Cubic Ti6Ga2Se from first principles

Ti6Ga2Se was built from Ti6Ga2O (Fm-3m) by replacing O by Se.

How was it computed?
Structure relaxed by r2SCAN in our DFT code. Relaxed separately: the hybrid HSE06 (our DFT code), PBEsol (our DFT code) and the hybrid HISS+SOC (our DFT code).

Computing times, on virtual CPUs of a shared AMD EPYC server
Method | k-points | One run
r2SCAN (our DFT code) | 7×7×7 | 35 s on 1 CPU
r2SCAN (VASP) | 7×7×7 | not given
PBEsol (our DFT code) | 7×7×7 | 16 s on 1 CPU
rSCAN (GPAW) | 7×7×7 | not given
HSE06 (our DFT code) | 7×7×7 | 36 s on 8 CPUs
HISS+SOC (our DFT code) | 3×3×3 | 3.2 min on 2 CPUs
PBEsol+DMFT (w2dynamics) | 10×10×10 | not given
One run is the wall time to compute the 9-atom cell from scratch, at fixed geometry with those k-points, plus any analysis of its bands, orbitals and charges, which differs between methods. Semilocal runs correct the energies, forces and stresses of HISS+SOC (our DFT code) for a coarse k-mesh, and a single run's time leaves them out. DMFT's k-points and times are for primitive cells, which can have fewer atoms, and one run covers its bands and all the iterations of its loop.

HISS is a doubly range-separated hybrid on PBE, with exact exchange only at middle range.

Where are the atoms?
The crystal is cubic (Fm-3m). Its primitive cell in fractional coordinates:
a, b, c = 6.089, 6.089, 6.089 Å; α, β, γ = 60°, 60°, 60°
Se 0 0 0
Ti 0.7214 0.2786 0.2786
Ti 0.2786 0.7214 0.7214
Ti 0.2786 0.7214 0.2786
Ti 0.7214 0.2786 0.7214
Ti 0.2786 0.2786 0.7214
Ti 0.7214 0.7214 0.2786
Ga 0.25 0.25 0.25
Ga 0.75 0.75 0.75

What does the calculation predict?
Property | r2SCAN | HSE06 | PBEsol | HISS+SOC
Band gap (eV) | 0.21 | 0.08 | 0.20 | 0.03
Formation energy (eV/atom) | −0.363 | −0.382 | −0.343 | n/a
Volume per atom (Å³) | 17.74 | 17.60 | 17.29 | 17.39
Bulk modulus (GPa) | 110 | 116 | 113 | n/a
Shear modulus (GPa) | 42 | 51 | 39 | n/a
Debye temperature from elasticity (K) | 363 | 395 | 347 | n/a
Highest TO phonon at Γ (cm⁻¹) | n/a | 403 | 406 | n/a

The r2SCAN gap is so narrow that the bands may be crossed or inverted. Dynamical mean-field theory (PBEsol+DMFT in w2dynamics; U = 4.6 eV and J = 0.57 eV on Ti d; a static U of 3 eV on Se p) describes the paramagnet at 600 K. Such results depend on U and J, and a gap is typically 0.6 eV off. The paramagnet is an insulator, whose states are 90% Ti d just below the gap and 93% just above. It has a gap of about 0.2 eV and no large unscreened d moment.

What is known of its stability?
At 0 K, PBEsol finds no imaginary vibration at the zone centre, though the machine-learned potential MACE-MPA-0 finds it unstable, with imaginary vibration at the zone centre (down to 38i cm⁻¹).